Relaxed structures: MnMoGe2

Biaxial strain was applied to MnMoGe2 in the (001) plane. Positive strain is tensile. The atoms and the rest of the lattice relaxed, so that the only stress is the imposed one.

MnMoGe2 (P21), -2% biaxial strain in the (001) plane, spin-polarized, relaxed in PBE (VASP):
{"group": "P2_1", "cell": {"a": 4.835, "b": 4.784, "c": 5.016, "beta": 90.59}, "sites": [["Ge", "2a", 0.1393, 0.3427, 0.0972], ["Ge", "2a", 0.3355, 0.6563, 0.5873], ["Mn", "2a", 0.1389, 0.1404, 0.6092], ["Mo", "2a", 0.3742, 0.8607, 0.1115]]}

MnMoGe2 (P21), -1% biaxial strain in the (001) plane, spin-polarized, relaxed in PBE (VASP):
{"group": "P2_1", "cell": {"a": 4.884, "b": 4.833, "c": 4.98, "beta": 90.68}, "sites": [["Ge", "2a", 0.1408, 0.3431, 0.0968], ["Ge", "2a", 0.3349, 0.6558, 0.5875], ["Mn", "2a", 0.1399, 0.1389, 0.6097], ["Mo", "2a", 0.3736, 0.8623, 0.1111]]}

MnMoGe2 (P21), +1% biaxial strain in the (001) plane, spin-polarized, relaxed in PBE (VASP):
{"group": "P2_1", "cell": {"a": 4.913, "b": 4.931, "c": 4.983, "beta": 90.81}, "sites": [["Ge", "2a", 0.0961, 0.1562, 0.1433], ["Ge", "2a", 0.4124, 0.3451, 0.6659], ["Mn", "2a", 0.3896, 0.8642, 0.8579], ["Mo", "2a", 0.1102, 0.6344, 0.3725]]}

MnMoGe2 (P21), +2% biaxial strain in the (001) plane, spin-polarized, relaxed in PBE (VASP):
{"group": "P2_1", "cell": {"a": 4.882, "b": 4.98, "c": 5.032, "beta": 90.85}, "sites": [["Ge", "2a", 0.0961, 0.156, 0.1443], ["Ge", "2a", 0.4125, 0.3455, 0.6661], ["Mn", "2a", 0.3893, 0.8658, 0.8564], ["Mo", "2a", 0.1098, 0.6327, 0.3721]]}

MnMoGe2 (P21), +2% biaxial strain in the (001) plane, other dimensions held, spin-polarized, relaxed in PBE (VASP):
{"group": "P2_1", "cell": {"a": 4.946, "b": 4.98, "c": 5.032, "beta": 90.77}, "sites": [["Ge", "2a", 0.0953, 0.1567, 0.1436], ["Ge", "2a", 0.4125, 0.3447, 0.6653], ["Mn", "2a", 0.389, 0.865, 0.8575], ["Mo", "2a", 0.1107, 0.6336, 0.3736]]}
